Crystal record: K2AgFeH6 (P4/mmm)

This crystal was derived from K2CuFeF6 (P4/mmm; itself made from TlNiF3 by substitution) by replacing F by H, then replacing Cu by Ag.

How was it computed?
GPAW relaxed the cell in PBE, with GPAW's PBE PAW data sets, plane waves to 550 eV, Gaussian smearing of 0.1 eV. A copy was also relaxed with the machine-learned potential PET-OMat-S and AM05 (VASP).

Computing times, on virtual CPUs of a shared server
Method | k-points | One run
PBE (GPAW) | 10×10×4 | 2.1 min on 4 CPUs
AM05 (VASP) | 10×10×4 | not given
PET-OMat-S | n/a | under 1 s on 1 CPU
One run is the wall time to compute the 10-atom cell from scratch, at fixed geometry with those k-points, plus any analysis of its bands, orbitals and charges, which differs between methods.

The density of states is a broadened average over interpolated bands, and can be 20% or more from the value at the Fermi level itself. Bulk K2AgFeH6 was computed with parallel spins. At its relaxed geometry under PBE, the lower of two antiparallel starts ends within 15 meV per magnetic atom, so the true order is left open.

Where are the atoms?
Tetragonal, P4/mmm (No. 123), with a = 3.670 Å, c = 9.170 Å
H 2g (0, 0, 0.322), 2f (0, 1/2, 0), 2e (0, 1/2, 1/2)
K 2h (1/2, 1/2, 0.261)
Fe 1b (0, 0, 1/2)
Ag 1a (0, 0, 0)

What is known of its stability?
At 0 K, local-orbital PBEsol in the program SIESTA finds no imaginary vibration at the zone centre. In PBE it is unstable against its elements.

What does the calculation predict?
Property | Method and value
Formation energy (eV/atom) | PBE gives 0.028, PET-OMat-S gives 0.011, AM05 gives 0.058
Spin moment per atom (μB) | PBE gives 0.22, AM05 gives 0.18
Volume per atom (Å³) | PBE gives 12.35, PET-OMat-S gives 12.32, AM05 gives 11.80
Bulk modulus (GPa) | PET-OMat-S gives 33
Density of states at E_F (states/eV per atom) | PBE gives 0.46, AM05 gives 0.49
Highest phonon at Γ (cm⁻¹) | PET-OMat-S gives 1578

It has no band gap in PBE, and the states at the Fermi level are mainly Fe d.